Relaxed structures: Nb4W2C5

In Nb4W2C5, one C atom in 15 (site 4 of 5) was replaced by N, P or Se. All runs used one cell of 33 atoms, in which the atoms and the lattice relaxed.

N substituting for C (site 4 of 5) in Nb4W2C5 (C2), 1 in 15, relaxed in r2SCAN:
33
Lattice="-0.8917 -4.7389 -5.0675 -0.8917 4.7389 -5.0675 7.222 0 -5.061" pbc="T T T"
Nb 3.559 -0.009 -13.863
C 4.531 -1.566 -12.66
C 4.534 1.564 -12.657
Nb 5.517 0 -11.457
W 5.32 -3.051 -11.412
Nb 5.408 3.086 -11.407
C 0.914 1.546 -10.135
C 3.626 3.124 -10.131
Nb 1.844 3.086 -8.854
W 1.931 -3.051 -8.85
Nb 4.566 -1.653 -8.832
Nb 1.735 0 -8.804
W 4.59 1.687 -8.806
C 2.712 -4.714 -7.604
C 2.721 -1.566 -7.602
C 0.015 0.027 -7.6
C 5.431 0.024 -7.59
C 2.718 1.564 -7.605
W 3.553 -3.052 -6.388
Nb 0.878 -1.662 -6.375
Nb 3.692 -0.009 -6.398
W 0.859 1.684 -6.387
Nb 3.578 3.086 -6.362
Nb 0.991 4.73 -6.379
C -0.889 -1.611 -5.064
C -0.885 1.546 -5.065
C 4.517 1.55 -5.063
C 1.811 3.128 -5.069
Nb -0.07 -0.009 -3.754
Nb 0.043 3.077 -3.758
W 0.062 -3.055 -3.746
C 0.906 -1.566 -2.533
N 0.906 1.542 -2.533

N substituting for C (site 4 of 5) in Nb4W2C5 (C2), 1 in 15, relaxed in PBEsol:
33
Lattice="-0.8881 -4.7059 -5.0356 -0.8881 4.7059 -5.0356 7.1744 0 -5.026" pbc="T T T"
Nb 3.534 -0.007 -13.781
C 4.496 -1.556 -12.578
C 4.5 1.553 -12.577
Nb 5.472 -0.002 -11.377
W 5.302 -3.039 -11.345
Nb 5.367 3.068 -11.338
C 0.906 1.541 -10.07
C 3.599 3.107 -10.065
W 1.896 -3.039 -8.785
Nb 4.531 -1.636 -8.774
Nb 1.726 -0.002 -8.753
W 4.548 1.668 -8.752
Nb 1.83 3.068 -8.792
C 2.696 -4.682 -7.552
C 2.702 -1.556 -7.551
C 0.012 0.027 -7.552
C 2.698 1.553 -7.553
C 5.39 0.024 -7.542
W 3.537 -3.038 -6.342
Nb 0.868 -1.65 -6.338
Nb 3.663 -0.007 -6.348
W 0.857 1.665 -6.342
Nb 3.554 3.07 -6.32
Nb 0.978 4.699 -6.338
C -0.886 -1.596 -5.033
C -0.883 1.541 -5.034
C 4.487 1.545 -5.029
C 1.797 3.11 -5.035
W 0.054 -3.04 -3.726
Nb -0.067 -0.007 -3.73
Nb 0.044 3.056 -3.73
C 0.9 -1.556 -2.516
N 0.9 1.529 -2.516

P substituting for C (site 4 of 5) in Nb4W2C5 (C2), 1 in 15, relaxed in r2SCAN:
33
Lattice="-0.913 -4.766 -5.1128 -0.913 4.766 -5.1128 7.317 0 -5.0928" pbc="T T T"
C 4.553 -1.558 -12.775
C 4.58 1.566 -12.762
Nb 5.57 0.005 -11.568
W 5.278 -3.021 -11.494
Nb 0.185 -0.113 -11.482
Nb 5.443 3.088 -11.506
C 6.377 -1.676 -10.231
C 0.931 1.553 -10.213
C 6.39 1.553 -10.211
C 3.661 3.138 -10.212
W 2.043 -3.021 -8.93
Nb 4.62 -1.679 -8.899
Nb 1.751 0.005 -8.857
W -0.832 1.682 -8.885
W 4.644 1.704 -8.882
Nb 1.878 3.088 -8.919
Nb 4.501 4.75 -8.861
C 2.766 -4.74 -7.665
C 0.002 0.033 -7.666
C 2.741 1.566 -7.663
C 2.768 -1.558 -7.649
C 5.469 0.026 -7.647
Nb 3.733 -0.016 -6.451
W 3.59 -3.062 -6.43
W 0.836 1.682 -6.447
Nb 3.615 3.087 -6.412
Nb 0.978 -1.532 -6.305
C 4.574 1.541 -5.099
C 1.857 3.09 -5.081
Nb -0.061 3.234 -3.914
Nb -0.18 -0.113 -3.85
C 0.915 -1.588 -2.553
P 0.915 1.581 -2.553

P substituting for C (site 4 of 5) in Nb4W2C5 (C2), 1 in 15, relaxed in PBEsol:
33
Lattice="-0.9058 -4.7294 -5.0797 -0.9058 4.7294 -5.0797 7.2726 0 -5.0622" pbc="T T T"
C 4.528 -1.549 -12.693
C 4.555 1.554 -12.682
Nb 5.537 0 -11.487
W 5.254 -3.016 -11.42
Nb 0.18 -0.109 -11.403
Nb 5.414 3.073 -11.439
C 6.343 -1.662 -10.171
C 0.928 1.549 -10.149
C 6.354 1.549 -10.147
C 3.641 3.117 -10.148
W 2.028 -3.016 -8.876
Nb 1.868 3.073 -8.856
Nb 4.592 -1.659 -8.844
Nb 1.745 0 -8.808
W 4.608 1.682 -8.828
Nb 4.477 4.715 -8.812
C 2.75 -4.704 -7.614
C 2.753 -1.549 -7.602
C 0.004 0.032 -7.617
C 5.437 0.025 -7.601
C 2.727 1.554 -7.614
W 3.579 -3.047 -6.388
Nb 3.71 -0.015 -6.404
W 0.844 1.664 -6.403
Nb 3.595 3.071 -6.372
Nb 0.975 -1.513 -6.27
C 4.546 1.534 -5.068
C 1.845 3.068 -5.045
Nb -0.061 3.216 -3.883
W 0.071 -3.065 -3.751
Nb -0.172 -0.109 -3.83
C 0.91 -1.574 -2.537
P 0.91 1.571 -2.537

Se substituting for C (site 4 of 5) in Nb4W2C5 (C2), 1 in 15, relaxed in r2SCAN:
33
Lattice="-0.9081 -4.7277 -5.1625 -0.9081 4.7277 -5.1625 7.3446 0 -5.1542" pbc="T T T"
C 4.598 1.544 -12.895
Nb 5.616 -0.026 -11.706
Nb 5.465 3.078 -11.645
C 6.398 -1.7 -10.397
C 0.948 1.555 -10.321
C 6.423 1.555 -10.317
C 3.686 3.078 -10.319
W 2.133 -3.076 -9.118
Nb 4.668 -1.633 -8.979
W 4.716 1.681 -8.983
Nb 1.906 3.078 -8.994
Nb 4.563 4.697 -8.969
Nb 1.755 -0.026 -8.933
C 2.762 -1.595 -7.75
C 2.757 -4.707 -7.744
Se 0.013 -3.043 -7.742
C 0.013 0.029 -7.742
C 5.522 0.021 -7.732
C 2.773 1.544 -7.744
C 0.013 3.132 -7.742
C 5.517 3.132 -7.726
W 3.563 -3.046 -6.493
Nb 3.716 -0.03 -6.507
Nb 3.611 3.095 -6.497
W 0.879 1.644 -6.42
W 6.146 1.652 -6.358
Nb 1.055 4.567 -6.349
Nb 1.081 -1.32 -6.219
C 4.594 1.566 -5.157
C 1.881 3.027 -5.079
Nb -0.146 3.408 -4.103
Nb -0.121 -0.161 -3.973
W 0.056 -3.083 -3.902

Se substituting for C (site 4 of 5) in Nb4W2C5 (C2), 1 in 15, relaxed in PBEsol:
33
Lattice="-0.8981 -4.7 -5.1205 -0.8981 4.7 -5.1205 7.2984 0 -5.1185" pbc="T T T"
C 4.58 1.535 -12.795
Nb 5.584 -0.027 -11.604
Nb 5.438 3.064 -11.557
C 6.372 -1.684 -10.31
C 0.948 1.55 -10.239
C 6.388 1.55 -10.241
C 3.668 3.068 -10.24
W 2.11 -3.066 -9.041
Nb 4.637 -1.625 -8.917
Nb 1.752 -0.027 -8.876
W 4.668 1.662 -8.908
Nb 1.898 3.064 -8.923
Nb 4.528 4.669 -8.899
C 2.744 -4.68 -7.682
Se 0.019 -3.007 -7.68
C 2.748 -1.584 -7.69
C 0.019 0.021 -7.68
C 5.491 0.02 -7.677
C 2.757 1.535 -7.684
C 0.019 3.121 -7.68
C 5.487 3.116 -7.669
W 3.567 -3.038 -6.451
Nb 3.707 -0.031 -6.459
W 0.883 1.633 -6.398
Nb 3.597 3.075 -6.442
W 6.124 1.634 -6.318
Nb 1.061 4.555 -6.315
Nb 1.079 -1.328 -6.179
C 4.566 1.549 -5.119
C 1.862 3.016 -5.049
Nb -0.143 3.372 -4.061
Nb -0.125 -0.145 -3.925
W 0.053 -3.067 -3.843
